Relaxed structures: Ca2BiF

Films of Ca2BiF with (001) faces were cut to different thicknesses. Each has the bulk's composition, and bare surfaces. Indices refer to the conventional cell of the ordered crystal (P21/c). The in-plane lattice was held at the bulk's, and all atoms relaxed.

Ca2BiF (P21/c), relaxed in PBEsol:
{"group": "P2_1/c", "cell": {"a": 8.984, "b": 6.635, "c": 7.039, "beta": 101.85}, "sites": [["Bi", "4e", 0.2827, 0.5116, 0.6882], ["Ca", "4e", 0.0426, 0.2399, 0.3806], ["Ca", "4e", 0.3577, 0.5051, 0.2186], ["F", "4e", 0.0999, 0.045, 0.6566]]}

Ca2BiF (P21/c), relaxed in r2SCAN:
{"group": "P2_1/c", "cell": {"a": 9.032, "b": 6.694, "c": 7.12, "beta": 101.86}, "sites": [["Bi", "4e", 0.2821, 0.5111, 0.6873], ["Ca", "4e", 0.0435, 0.2394, 0.3809], ["Ca", "4e", 0.3571, 0.5068, 0.2196], ["F", "4e", 0.099, 0.0452, 0.6561]]}

The (001) surface of Ca2BiF (P21/c), 3.4 Å film, relaxed in HSE06:
8
Lattice="9.0495 0 0 0 6.697 0 0 0 14.8004" pbc="T T F"
Ca 0.439 1.823 6.776
Bi 6.802 0.094 6.893
Ca 5.968 3.431 7.051
F 1.611 0.088 7.359
F 8.167 3.436 7.441
Ca 3.809 0.083 7.75
Bi 2.975 3.442 7.908
Ca 0.289 5.172 8.025

The (001) surface of Ca2BiF (P21/c), 3.4 Å film, relaxed in PBEsol:
8
Lattice="8.9838 0 0 0 6.635 0 0 0 14.8004" pbc="T T F"
Ca 0.434 1.811 6.758
Bi 6.755 0.094 6.919
Ca 5.929 3.399 7.069
F 1.597 0.082 7.327
F 8.11 3.399 7.474
Ca 3.778 0.082 7.731
Bi 2.952 3.411 7.881
Ca 0.289 5.129 8.043

The (001) surface of Ca2BiF (P21/c), 3.4 Å film, relaxed in r2SCAN:
8
Lattice="9.0313 0 0 0 6.694 0 0 0 14.8004" pbc="T T F"
Ca 0.436 1.822 6.764
Bi 6.792 0.095 6.921
Ca 5.961 3.431 7.056
F 1.604 0.085 7.348
F 8.154 3.432 7.452
Ca 3.796 0.084 7.744
Bi 2.966 3.442 7.879
Ca 0.29 5.169 8.036

The (001) surface of Ca2BiF (P21/c), 6.9 Å film, relaxed in HSE06:
16
Lattice="9.0495 0 0 0 6.697 0 0 0 18.2451" pbc="T T F"
F 8.259 3.365 6.425
Ca 0.384 1.536 6.504
Bi 6.702 6.696 6.992
F 1.559 6.475 7.069
Ca 6.15 3.232 7.319
Ca 0.188 4.846 7.748
Bi 2.919 3.139 7.898
Ca 3.651 6.54 7.981
Ca 6.854 0.157 10.264
Bi 7.586 3.558 10.347
Ca 1.268 1.851 10.497
Ca 4.355 3.465 10.926
F 8.947 0.222 11.176
Bi 3.804 0.001 11.253
Ca 1.071 5.161 11.741
F 2.247 3.332 11.821

The (001) surface of Ca2BiF (P21/c), 6.9 Å film, relaxed in PBEsol:
16
Lattice="8.9838 0 0 0 6.635 0 0 0 18.2451" pbc="T T F"
F 8.195 3.359 6.445
Ca 0.379 1.539 6.547
Bi 6.66 0.013 7.04
F 1.561 6.417 7.048
Ca 6.11 3.22 7.346
Ca 0.197 4.817 7.768
Bi 2.901 3.117 7.926
Ca 3.624 6.484 7.979
Ca 6.805 0.151 10.266
Bi 7.528 3.518 10.319
Ca 1.249 1.818 10.477
Ca 4.319 3.415 10.899
F 8.868 0.218 11.197
Bi 3.77 6.622 11.205
Ca 1.066 5.096 11.698
F 2.234 3.276 11.8

The (001) surface of Ca2BiF (P21/c), 6.9 Å film, relaxed in r2SCAN:
16
Lattice="9.0313 0 0 0 6.694 0 0 0 18.2451" pbc="T T F"
Ca 0.395 1.536 6.488
F 8.248 3.366 6.452
Bi 6.705 0.004 7.012
F 1.559 6.475 7.087
Ca 6.146 3.231 7.332
Ca 0.196 4.846 7.772
Bi 2.92 3.135 7.885
Ca 3.651 6.537 7.971
Ca 6.834 0.157 10.274
Bi 7.565 3.559 10.36
Ca 1.257 1.848 10.473
Ca 4.338 3.463 10.913
F 8.925 0.219 11.158
Bi 3.779 6.69 11.233
F 2.236 3.328 11.793
Ca 1.058 5.158 11.757

The (001) surface of Ca2BiF (P21/c), 10.3 Å film, relaxed in HSE06:
24
Lattice="9.0495 0 0 0 6.697 0 0 0 21.6897" pbc="T T F"
F 7.951 3.383 6.538
F 1.323 0.036 6.93
Bi 6.238 0.035 7.027
Ca 5.785 3.384 7.36
Ca 8.959 1.675 7.477
Ca 8.96 5.09 7.481
Ca 3.316 0.035 8.07
Bi 2.623 3.383 8.413
F 0.262 0.033 9.435
Bi 7.458 3.383 10.219
Ca 6.823 0.035 10.277
Ca 1.091 1.708 10.846
Ca 1.093 5.057 10.844
Ca 4.41 3.383 11.412
Bi 3.776 0.035 11.471
F 1.922 3.381 12.255
Bi 8.61 0.034 13.277
Ca 7.917 3.383 13.62
Ca 2.274 1.741 14.209
Ca 2.275 5.023 14.213
Ca 5.449 0.035 14.329
Bi 4.995 3.383 14.663
F 0.861 3.385 14.76
F 3.283 0.035 15.152

The (001) surface of Ca2BiF (P21/c), 10.3 Å film, relaxed in PBEsol:
24
Lattice="8.9838 0 0 0 6.635 0 0 0 21.6897" pbc="T T F"
F 7.876 3.352 6.58
F 1.307 0.034 6.958
Bi 6.181 0.035 7.106
Ca 5.739 3.352 7.413
Ca 8.884 1.66 7.529
Ca 8.884 5.044 7.531
Ca 3.27 0.034 8.11
Bi 2.603 3.351 8.442
F 0.249 0.033 9.445
Bi 7.404 3.351 10.228
Ca 6.785 0.034 10.308
Ca 1.084 1.693 10.844
Ca 1.084 5.01 10.846
Ca 4.367 3.351 11.382
Bi 3.748 0.034 11.462
F 1.919 3.351 12.244
Bi 8.549 0.034 13.248
Ca 7.882 3.352 13.579
Ca 2.268 1.727 14.159
Ca 2.268 4.978 14.161
Ca 5.413 0.035 14.277
Bi 4.971 3.352 14.583
F 0.862 3.351 14.732
F 3.275 0.035 15.109

The (001) surface of Ca2BiF (P21/c), 10.3 Å film, relaxed in r2SCAN:
24
Lattice="9.0313 0 0 0 6.694 0 0 0 21.6897" pbc="T T F"
F 7.928 3.385 6.56
F 1.32 0.034 6.946
Bi 6.227 0.037 7.051
Ca 5.771 3.382 7.366
Ca 8.937 1.674 7.494
Ca 8.937 5.09 7.505
Ca 3.306 0.034 8.078
Bi 2.615 3.382 8.416
F 0.25 0.03 9.441
Bi 7.441 3.38 10.224
Ca 6.82 0.034 10.292
Ca 1.09 1.707 10.84
Ca 1.089 5.054 10.85
Ca 4.391 3.381 11.397
Bi 3.77 0.033 11.466
F 1.93 3.377 12.249
Bi 8.596 0.035 13.274
Ca 7.905 3.381 13.612
Ca 2.274 1.743 14.185
Ca 2.274 5.021 14.196
Ca 5.44 0.035 14.324
Bi 4.984 3.384 14.638
F 0.86 3.381 14.743
F 3.283 0.038 15.13

The (001) surface of Ca2BiF (P21/c), 13.8 Å film, relaxed in HSE06:
32
Lattice="9.0495 0 0 0 6.697 0 0 0 25.1344" pbc="T T F"
Ca 0.332 1.707 6.47
F 8.238 3.515 6.635
Bi 6.666 0.08 7.041
Ca 6.112 3.299 7.428
F 1.427 0.185 7.701
Bi 2.907 3.357 7.798
Ca 3.715 6.601 8.01
Ca 0.093 5.052 8.05
Ca 1.234 1.605 9.938
F 0.108 6.352 10.049
Ca 6.886 0.016 10.525
Bi 7.478 3.28 10.458
Ca 4.351 3.339 11.148
Bi 3.736 6.605 11.345
F 2.102 2.99 11.509
Ca 0.925 4.944 11.646
Ca 1.987 1.753 13.489
F 0.81 3.707 13.625
Bi 8.226 0.092 13.789
Ca 7.611 3.358 13.986
Ca 5.075 6.681 14.61
Bi 4.484 3.417 14.676
F 2.804 0.345 15.085
Ca 1.678 5.092 15.196
Ca 8.246 0.096 17.124
Ca 2.819 1.645 17.084
Bi 0.005 3.34 17.336
F 1.485 6.511 17.433
Ca 5.849 3.398 17.707
Bi 5.295 6.617 18.094
F 3.723 3.182 18.499
Ca 2.58 4.99 18.665

The (001) surface of Ca2BiF (P21/c), 13.8 Å film, relaxed in PBEsol:
32
Lattice="8.9838 0 0 0 6.635 0 0 0 25.1344" pbc="T T F"
Ca 0.336 1.703 6.56
F 8.181 3.504 6.689
Bi 6.633 0.098 7.146
Ca 6.079 3.285 7.506
F 1.429 0.2 7.792
Bi 2.899 3.337 7.888
Ca 0.105 5.007 8.112
Ca 3.701 6.548 8.092
Ca 1.221 1.578 9.972
F 0.1 6.281 10.083
Bi 7.429 3.241 10.49
Ca 6.843 0.003 10.574
Ca 4.324 3.296 11.168
Bi 3.716 6.539 11.377
F 2.095 2.952 11.524
Ca 0.934 4.892 11.65
Ca 1.957 1.743 13.484
F 0.796 3.683 13.611
Bi 8.159 0.096 13.757
Ca 7.551 3.339 13.967
Bi 4.445 3.394 14.644
Ca 5.032 6.632 14.561
F 2.79 0.354 15.051
Ca 1.669 5.057 15.162
Ca 8.174 0.087 17.043
Ca 2.786 1.628 17.023
Bi 8.975 3.298 17.246
F 1.462 6.435 17.343
Ca 5.796 3.351 17.628
Bi 5.241 6.537 17.989
F 3.693 3.131 18.446
Ca 2.555 4.932 18.575

The (001) surface of Ca2BiF (P21/c), 13.8 Å film, relaxed in r2SCAN:
32
Lattice="9.0313 0 0 0 6.694 0 0 0 25.1344" pbc="T T F"
Ca 0.342 1.712 6.493
F 8.23 3.519 6.676
Bi 6.67 0.09 7.071
Ca 6.107 3.302 7.45
F 1.419 0.224 7.796
Bi 2.903 3.375 7.811
Ca 3.714 6.601 8.027
Ca 0.096 5.058 8.084
Ca 1.234 1.597 9.93
F 0.098 6.347 10.075
Bi 7.466 3.279 10.473
Ca 6.878 0.021 10.552
Ca 4.34 3.346 11.156
Bi 3.726 6.608 11.343
F 2.096 2.989 11.507
Ca 0.925 4.94 11.658
Ca 1.981 1.754 13.476
F 0.81 3.705 13.627
Bi 8.211 0.086 13.791
Ca 7.597 3.348 13.978
Ca 5.059 6.673 14.583
Bi 4.472 3.415 14.662
F 2.808 0.347 15.059
Ca 1.672 5.097 15.204
Ca 8.223 0.093 17.107
Ca 2.81 1.636 17.05
Bi 0.003 3.319 17.324
F 1.487 6.47 17.338
Ca 5.831 3.392 17.685
Bi 5.268 6.604 18.063
F 3.708 3.175 18.459
Ca 2.564 4.982 18.641
